Relaxed structures: In2Ga3P4Sb

A uniaxial stress strained In2Ga3P4Sb along [11-20]. Positive strain is tensile. Indices refer to the conventional cell of the ordered crystal (R3m). The atoms and the rest of the lattice relaxed, so that the only stress is the imposed one.

In2Ga3P4Sb (R3m), relaxed in PBEsol (VASP):
{"group": "R3m", "cell": {"a": 4.067, "c": 49.967}, "sites": [["Ga", "3a", 0, 0, 0.0036], ["Ga", "3a", 0, 0, 0.5967], ["Ga", "3a", 0, 0, 0.8001], ["In", "3a", 0, 0, 0.1985], ["In", "3a", 0, 0, 0.4018], ["P", "3a", 0, 0, 0.0503], ["P", "3a", 0, 0, 0.2495], ["P", "3a", 0, 0, 0.4528], ["P", "3a", 0, 0, 0.8472], ["Sb", "3a", 0, 0, 0.6496]]}

In2Ga3P4Sb (R3m), relaxed in BEEF-vdW (VASP):
{"group": "R3m", "cell": {"a": 4.14, "c": 50.871}, "sites": [["Ga", "3a", 0, 0, 0.0037], ["Ga", "3a", 0, 0, 0.5967], ["Ga", "3a", 0, 0, 0.8001], ["In", "3a", 0, 0, 0.1983], ["In", "3a", 0, 0, 0.4017], ["P", "3a", 0, 0, 0.0504], ["P", "3a", 0, 0, 0.2494], ["P", "3a", 0, 0, 0.4527], ["P", "3a", 0, 0, 0.8471], ["Sb", "3a", 0, 0, 0.6498]]}

In2Ga3P4Sb (R3m), -1.5% uniaxial strain along [11-20], relaxed in r2SCAN (VASP):
{"group": "Cm", "cell": {"a": 7.104, "b": 4.019, "c": 16.934, "beta": 98.38}, "sites": [["Ga", "2a", 0.1993, 0, 0.5996], ["Ga", "2a", 0.4031, 0, 0.2087], ["Ga", "2a", 0.4985, 0.5, 0.9893], ["In", "2a", 0.0993, 0.5, 0.795], ["In", "2a", 0.3025, 0.5, 0.4043], ["P", "2a", 0.0462, 0.5, 0.6423], ["P", "2a", 0.1521, 0, 0.4589], ["P", "2a", 0.2501, 0.5, 0.2515], ["P", "2a", 0.4489, 0.5, 0.8497], ["Sb", "2a", 0.35, 0, 0.0506]]}

In2Ga3P4Sb (R3m), -1.5% uniaxial strain along [11-20], relaxed in PBEsol (VASP):
{"group": "Cm", "cell": {"a": 7.086, "b": 4.006, "c": 16.876, "beta": 98.42}, "sites": [["Ga", "2a", 0.1999, 0, 0.5997], ["Ga", "2a", 0.4033, 0, 0.2099], ["Ga", "2a", 0.4988, 0.5, 0.989], ["In", "2a", 0.0989, 0.5, 0.7944], ["In", "2a", 0.3027, 0.5, 0.4042], ["P", "2a", 0.0464, 0.5, 0.6419], ["P", "2a", 0.1522, 0, 0.4588], ["P", "2a", 0.2497, 0.5, 0.2515], ["P", "2a", 0.4483, 0.5, 0.8493], ["Sb", "2a", 0.3498, 0, 0.0514]]}

In2Ga3P4Sb (R3m), -1.5% uniaxial strain along [11-20], relaxed in BEEF-vdW (VASP):
{"group": "Cm", "cell": {"a": 7.212, "b": 4.078, "c": 17.178, "beta": 98.41}, "sites": [["Ga", "2a", 0.2004, 0, 0.5995], ["Ga", "2a", 0.4026, 0, 0.2097], ["Ga", "2a", 0.4989, 0.5, 0.9887], ["In", "2a", 0.0987, 0.5, 0.7945], ["In", "2a", 0.3026, 0.5, 0.4047], ["P", "2a", 0.0472, 0.5, 0.6421], ["P", "2a", 0.1521, 0, 0.4589], ["P", "2a", 0.2495, 0.5, 0.252], ["P", "2a", 0.4483, 0.5, 0.8491], ["Sb", "2a", 0.3498, 0, 0.0508]]}

In2Ga3P4Sb (R3m), -3% uniaxial strain along [11-20], relaxed in r2SCAN (VASP):
{"group": "Cm", "cell": {"a": 7.142, "b": 3.958, "c": 16.992, "beta": 98.74}, "sites": [["Ga", "2a", 0.1994, 0, 0.5995], ["Ga", "2a", 0.4038, 0, 0.209], ["Ga", "2a", 0.4997, 0.5, 0.989], ["In", "2a", 0.0998, 0.5, 0.7945], ["In", "2a", 0.3038, 0.5, 0.404], ["P", "2a", 0.0455, 0.5, 0.6424], ["P", "2a", 0.1515, 0, 0.4592], ["P", "2a", 0.2498, 0.5, 0.2516], ["P", "2a", 0.4475, 0.5, 0.8499], ["Sb", "2a", 0.3493, 0, 0.0511]]}

In2Ga3P4Sb (R3m), -3% uniaxial strain along [11-20], relaxed in PBEsol (VASP):
{"group": "Cm", "cell": {"a": 7.119, "b": 3.945, "c": 16.933, "beta": 98.75}, "sites": [["Ga", "2a", 0.1999, 0, 0.5995], ["Ga", "2a", 0.4036, 0, 0.2097], ["Ga", "2a", 0.4999, 0.5, 0.9888], ["In", "2a", 0.0996, 0.5, 0.7941], ["In", "2a", 0.3039, 0.5, 0.4039], ["P", "2a", 0.0456, 0.5, 0.642], ["P", "2a", 0.1516, 0, 0.4591], ["P", "2a", 0.2492, 0.5, 0.2517], ["P", "2a", 0.4473, 0.5, 0.8496], ["Sb", "2a", 0.3494, 0, 0.0517]]}

In2Ga3P4Sb (R3m), -3% uniaxial strain along [11-20], relaxed in BEEF-vdW (VASP):
{"group": "Cm", "cell": {"a": 7.244, "b": 4.016, "c": 17.234, "beta": 98.73}, "sites": [["Ga", "2a", 0.2001, 0, 0.5993], ["Ga", "2a", 0.4029, 0, 0.2095], ["Ga", "2a", 0.4999, 0.5, 0.9885], ["In", "2a", 0.0994, 0.5, 0.7942], ["In", "2a", 0.3038, 0.5, 0.4045], ["P", "2a", 0.0463, 0.5, 0.6422], ["P", "2a", 0.1516, 0, 0.4592], ["P", "2a", 0.2492, 0.5, 0.2521], ["P", "2a", 0.4473, 0.5, 0.8493], ["Sb", "2a", 0.3494, 0, 0.0511]]}

In2Ga3P4Sb (R3m), -4.5% uniaxial strain along [11-20], relaxed in r2SCAN (VASP):
{"group": "Cm", "cell": {"a": 7.177, "b": 3.897, "c": 17.047, "beta": 99.07}, "sites": [["Ga", "2a", 0.0007, 0, 0.9887], ["Ga", "2a", 0.1995, 0, 0.5993], ["Ga", "2a", 0.4041, 0, 0.209], ["In", "2a", 0.1005, 0.5, 0.7941], ["In", "2a", 0.3052, 0.5, 0.4037], ["P", "2a", 0.0448, 0.5, 0.6424], ["P", "2a", 0.1511, 0, 0.4594], ["P", "2a", 0.2492, 0.5, 0.2517], ["P", "2a", 0.4465, 0.5, 0.8501], ["Sb", "2a", 0.3485, 0, 0.0515]]}

In2Ga3P4Sb (R3m), -4.5% uniaxial strain along [11-20], relaxed in PBEsol (VASP):
{"group": "Cm", "cell": {"a": 7.153, "b": 3.884, "c": 16.994, "beta": 99.08}, "sites": [["Ga", "2a", 0.0011, 0, 0.9885], ["Ga", "2a", 0.1999, 0, 0.5994], ["Ga", "2a", 0.404, 0, 0.2095], ["In", "2a", 0.1004, 0.5, 0.7937], ["In", "2a", 0.3052, 0.5, 0.4036], ["P", "2a", 0.0447, 0.5, 0.6422], ["P", "2a", 0.151, 0, 0.4594], ["P", "2a", 0.2486, 0.5, 0.2518], ["P", "2a", 0.4462, 0.5, 0.8498], ["Sb", "2a", 0.3489, 0, 0.052]]}

In2Ga3P4Sb (R3m), -4.5% uniaxial strain along [11-20], relaxed in BEEF-vdW (VASP):
{"group": "Cm", "cell": {"a": 7.275, "b": 3.954, "c": 17.29, "beta": 99.04}, "sites": [["Ga", "2a", 0.0005, 0, 0.9883], ["Ga", "2a", 0.1999, 0, 0.5992], ["Ga", "2a", 0.4036, 0, 0.2094], ["In", "2a", 0.1003, 0.5, 0.7939], ["In", "2a", 0.305, 0.5, 0.4041], ["P", "2a", 0.0454, 0.5, 0.6423], ["P", "2a", 0.1512, 0, 0.4594], ["P", "2a", 0.2491, 0.5, 0.2523], ["P", "2a", 0.4464, 0.5, 0.8496], ["Sb", "2a", 0.3486, 0, 0.0514]]}

In2Ga3P4Sb (R3m), -4.5% uniaxial strain along [11-20], other dimensions held, relaxed in r2SCAN (VASP):
{"group": "Cm", "cell": {"a": 7.068, "b": 3.897, "c": 16.875, "beta": 98.03}, "sites": [["Ga", "2a", 0.0001, 0, 0.0112], ["Ga", "2a", 0.0951, 0.5, 0.7911], ["Ga", "2a", 0.3009, 0.5, 0.4006], ["In", "2a", 0.1943, 0, 0.5966], ["In", "2a", 0.3992, 0, 0.2061], ["P", "2a", 0.0531, 0, 0.1498], ["P", "2a", 0.2505, 0, 0.7484], ["P", "2a", 0.3483, 0.5, 0.5405], ["P", "2a", 0.4562, 0, 0.3577], ["Sb", "2a", 0.1521, 0.5, 0.9482]]}

In2Ga3P4Sb (R3m), -4.5% uniaxial strain along [11-20], other dimensions held, relaxed in PBEsol (VASP):
{"group": "Cm", "cell": {"a": 7.044, "b": 3.884, "c": 16.82, "beta": 98.02}, "sites": [["Ga", "2a", 0.0949, 0.5, 0.7903], ["Ga", "2a", 0.3005, 0.5, 0.4005], ["Ga", "2a", 0.4995, 0.5, 0.0115], ["In", "2a", 0.1943, 0, 0.5967], ["In", "2a", 0.3997, 0, 0.2066], ["P", "2a", 0.0537, 0, 0.1501], ["P", "2a", 0.2509, 0, 0.7483], ["P", "2a", 0.3483, 0.5, 0.5405], ["P", "2a", 0.4563, 0, 0.358], ["Sb", "2a", 0.1518, 0.5, 0.9476]]}

In2Ga3P4Sb (R3m), -4.5% uniaxial strain along [11-20], other dimensions held, relaxed in BEEF-vdW (VASP):
{"group": "Cm", "cell": {"a": 7.171, "b": 3.954, "c": 17.124, "beta": 98.02}, "sites": [["Ga", "2a", 0.0947, 0.5, 0.7905], ["Ga", "2a", 0.3012, 0.5, 0.4007], ["Ga", "2a", 0.4996, 0.5, 0.0118], ["In", "2a", 0.1949, 0, 0.5961], ["In", "2a", 0.3997, 0, 0.2063], ["P", "2a", 0.0535, 0, 0.1503], ["P", "2a", 0.25, 0, 0.7479], ["P", "2a", 0.3487, 0.5, 0.5405], ["P", "2a", 0.4562, 0, 0.3578], ["Sb", "2a", 0.1516, 0.5, 0.9482]]}
